Relaxed structures: Ge3SiO8

A uniaxial stress strained Ge3SiO8 along [100]. Positive strain is tensile. Indices refer to the conventional cell of the ordered crystal (Immm). On the tetragonal axes of the simpler crystal in which Si and Ge aren't told apart, [100] is of the type <001>. The atoms and the rest of the lattice relaxed, so that the only stress is the imposed one.

Ge3SiO8 (Immm), -1.2% uniaxial strain along [100], relaxed in PBE (Quantum ESPRESSO):
{"group": "Immm", "cell": {"a": 5.638, "b": 6.28, "c": 6.298}, "sites": [["Ge", "2b", 0, 0.5, 0.5], ["Ge", "4f", 0.2498, 0, 0.5], ["O", "4g", 0, 0.3016, 0], ["O", "4h", 0, 0.1955, 0.5], ["O", "8m", 0.2373, 0, 0.1877], ["Si", "2a", 0, 0, 0]]}

Ge3SiO8 (Immm), -2.4% uniaxial strain along [100], relaxed in PBE (Quantum ESPRESSO):
{"group": "Immm", "cell": {"a": 5.569, "b": 6.311, "c": 6.325}, "sites": [["Ge", "2b", 0, 0.5, 0.5], ["Ge", "4f", 0.2498, 0, 0.5], ["O", "4g", 0, 0.302, 0], ["O", "4h", 0, 0.1953, 0.5], ["O", "8m", 0.2373, 0, 0.1874], ["Si", "2a", 0, 0, 0]]}

Ge3SiO8 (Immm), -3.6% uniaxial strain along [100], relaxed in PBE (Quantum ESPRESSO):
{"group": "Immm", "cell": {"a": 5.501, "b": 6.343, "c": 6.353}, "sites": [["Ge", "2b", 0, 0.5, 0.5], ["Ge", "4f", 0.2498, 0, 0.5], ["O", "4g", 0, 0.3023, 0], ["O", "4h", 0, 0.1952, 0.5], ["O", "8m", 0.2373, 0, 0.1871], ["Si", "2a", 0, 0, 0]]}

Ge3SiO8 (Immm), -3.6% uniaxial strain along [100], other dimensions held, relaxed in PBE (Quantum ESPRESSO):
{"group": "Immm", "cell": {"a": 5.501, "b": 6.25, "c": 6.273}, "sites": [["Ge", "2b", 0, 0.5, 0.5], ["Ge", "4f", 0.2499, 0, 0.5], ["O", "4g", 0, 0.3005, 0], ["O", "4h", 0, 0.1964, 0.5], ["O", "8m", 0.2375, 0, 0.1887], ["Si", "2a", 0, 0, 0]]}
